Relaxed structures: TaC

Films of TaC with (110) faces were cut to different thicknesses. Each has the bulk's composition, and bare surfaces. The in-plane lattice was held at the bulk's, and all atoms relaxed.

The (110) surface of TaC (Fm-3m), 6.3 Å film, relaxed in PBE (VASP):
8
Lattice="3.1671 0 0 0 4.4789 0 0 0 17.7506" pbc="T T F"
C 1.584 0 6.505
Ta 1.584 2.239 6.689
Ta 0 0 7.983
C 0 2.239 8.054
C 1.584 0 9.696
Ta 1.584 2.239 9.767
Ta 0 0 11.061
C 0 2.239 11.246
